Relaxed structures: RbNaAgSb

One point defect at a time was put into RbNaAgSb: Ag-on-Sb antisite; Rb interstitial. The perfect cell has 32 atoms. Its lattice was held, and the atoms relaxed.

RbNaAgSb (P21/m), relaxed in r2SCAN (VASP):
{"group": "P2_1/m", "cell": {"a": 5.934, "b": 5.86, "c": 7.596, "beta": 105.96}, "sites": [["Ag", "2a", 0, 0, 0], ["Na", "2e", 0.2108, 0.75, 0.4972], ["Rb", "2e", 0.42, 0.25, 0.8131], ["Sb", "2e", 0.2083, 0.25, 0.2991]]}

RbNaAgSb (P21/m), relaxed in PBEsol (VASP):
{"group": "P2_1/m", "cell": {"a": 5.993, "b": 5.851, "c": 7.29, "beta": 105.22}, "sites": [["Ag", "2a", 0, 0, 0], ["Na", "2e", 0.1918, 0.75, 0.4916], ["Rb", "2e", 0.4294, 0.25, 0.8175], ["Sb", "2e", 0.2262, 0.25, 0.2988]]}

A neutral Ag-on-Sb antisite in RbNaAgSb (P21/m), 32-atom cell, spin-polarized, relaxed in r2SCAN (VASP):
32
Lattice="-4.0545 5.8596 -7.1888 4.0545 5.8596 7.1888 7.8078 0 -7.5326" pbc="T T T"
Sb 4.449 4.395 -12.56
Na 4.102 7.335 -11.103
Rb 4.721 4.395 -8.831
Ag 7.783 3.019 -7.563
Ag 7.783 5.771 -7.563
Ag 1.875 5.864 -7.396
Rb 4.959 1.481 -6.118
Rb 4.959 7.308 -6.118
Rb -0.967 7.362 -5.915
Ag 8.542 4.395 -5.285
Sb 2.547 4.395 -5.228
Na 8.157 7.314 -3.914
Na 2.161 1.441 -3.779
Na 2.161 7.348 -3.779
Na 5.623 10.254 -3.807
Na 5.66 4.395 -3.714
Na -0.317 4.395 -3.555
Sb 5.253 1.47 -2.38
Sb 5.253 7.32 -2.38
Sb -0.703 7.366 -2.171
Rb 2.822 4.395 -1.506
Rb 8.837 4.395 -1.487
Rb 2.825 10.254 -1.441
Ag 5.913 2.931 -0.206
Ag 5.913 5.858 -0.206
Ag 5.929 8.785 -0.207
Ag 0.032 0.069 0.051
Ag 0.032 8.72 0.051
Rb 3.088 7.287 1.274
Sb 6.57 4.395 1.968
Na 3.719 4.395 3.706
Sb 3.352 7.283 5.018

A neutral Ag-on-Sb antisite in RbNaAgSb (P21/m), 32-atom cell, spin-polarized, relaxed in PBEsol (VASP):
32
Lattice="-4.1869 5.8514 -6.9705 4.1869 5.8514 6.9705 7.7975 0 -7.1544" pbc="T T T"
Sb 4.462 4.389 -12.028
Na 3.927 7.328 -10.698
Rb 4.699 4.389 -8.401
Ag 7.828 0.064 -7.086
Ag 7.729 3.006 -7.114
Ag 7.729 5.771 -7.114
Ag 1.8 5.861 -7.114
Ag 7.828 8.713 -7.086
Rb 4.865 1.458 -5.867
Rb 4.865 7.319 -5.867
Rb -1.075 7.329 -5.733
Sb 2.569 4.389 -5.01
Ag 8.75 4.389 -4.985
Sb 2.609 10.24 -4.982
Na 8.114 7.3 -3.727
Na 2.05 1.453 -3.628
Na 5.712 4.389 -3.599
Na 2.05 7.324 -3.628
Na 5.746 10.24 -3.58
Na -0.293 4.389 -3.396
Sb 5.196 1.495 -2.233
Sb 5.196 7.282 -2.233
Sb -0.823 7.343 -2.07
Rb 2.846 4.389 -1.343
Rb 8.935 4.389 -1.34
Rb 2.894 10.24 -1.328
Ag 5.976 2.935 -0.112
Ag 5.976 5.842 -0.112
Ag 5.987 8.767 -0.143
Rb 3.112 7.299 1.237
Na 3.917 4.389 3.61
Sb 3.364 7.285 4.901

A neutral Rb interstitial in RbNaAgSb (P21/m), 32-atom cell, relaxed in r2SCAN (VASP):
33
Lattice="-4.0545 5.8596 -7.1888 4.0545 5.8596 7.1888 7.8078 0 -7.5326" pbc="T T T"
Sb 4.635 4.65 -12.76
Na 4.09 7.5 -11.315
Rb 4.63 4.851 -8.9
Ag 7.609 0.17 -7.63
Ag 7.606 3.133 -7.592
Ag 7.742 8.959 -7.571
Ag 7.714 6.049 -7.534
Ag 1.874 3.111 -7.378
Ag 1.769 6.031 -7.267
Rb 4.807 7.357 -6.05
Rb -1.067 7.589 -5.979
Rb 4.98 1.803 -5.768
Sb 8.324 4.529 -5.387
Sb 2.51 4.519 -5.16
Na 8.11 7.548 -4.7
Na 2.02 7.508 -3.853
Rb 5.565 10.434 -3.917
Na 2.037 1.671 -3.708
Na -0.346 4.6 -3.62
Na 5.562 4.611 -3.622
Sb 5.088 7.429 -2.291
Sb -0.924 1.682 -2.213
Sb 5.255 1.732 -2.209
Sb -0.725 7.479 -2.201
Na 8.033 7.348 -1.722
Rb 8.606 4.118 -1.611
Rb 2.715 4.589 -1.41
Rb 2.771 10.433 -1.415
Ag 5.884 6 -0.149
Ag 5.784 3.112 0.007
Rb 3.17 7.467 1.205
Sb 6.312 4.651 2.107
Na 3.54 4.587 3.695

A neutral Rb interstitial in RbNaAgSb (P21/m), 32-atom cell, relaxed in PBEsol (VASP):
33
Lattice="-4.1869 5.8514 -6.9705 4.1869 5.8514 6.9705 7.7975 0 -7.1544" pbc="T T T"
Sb 4.611 4.604 -12.199
Na 3.879 7.491 -10.841
Rb 4.622 4.787 -8.462
Ag 7.665 0.185 -7.193
Ag 7.643 3.108 -7.166
Ag 7.709 6.006 -7.192
Ag 1.747 3.109 -7.064
Ag 1.705 6.027 -6.98
Rb 4.717 7.374 -5.819
Rb -1.162 7.558 -5.761
Rb 4.902 1.784 -5.558
Sb 8.49 4.549 -5.069
Sb 2.559 4.52 -4.939
Na 7.958 7.535 -4.532
Na 1.924 7.501 -3.661
Rb 5.658 10.425 -3.701
Na 1.943 1.657 -3.561
Na -0.317 4.568 -3.458
Na 5.674 4.603 -3.413
Sb -1.037 1.661 -2.084
Sb 5.187 1.722 -2.078
Sb 5.008 7.437 -2.148
Sb -0.88 7.472 -2.119
Na 7.968 7.348 -1.66
Rb 8.753 4.2 -1.395
Rb 2.774 4.557 -1.302
Rb 2.856 10.447 -1.307
Ag 5.875 5.994 -0.069
Ag -0.04 8.979 -0.078
Ag 5.846 3.12 0.058
Rb 3.14 7.451 1.216
Sb 6.58 4.64 2.087
Na 3.768 4.587 3.641
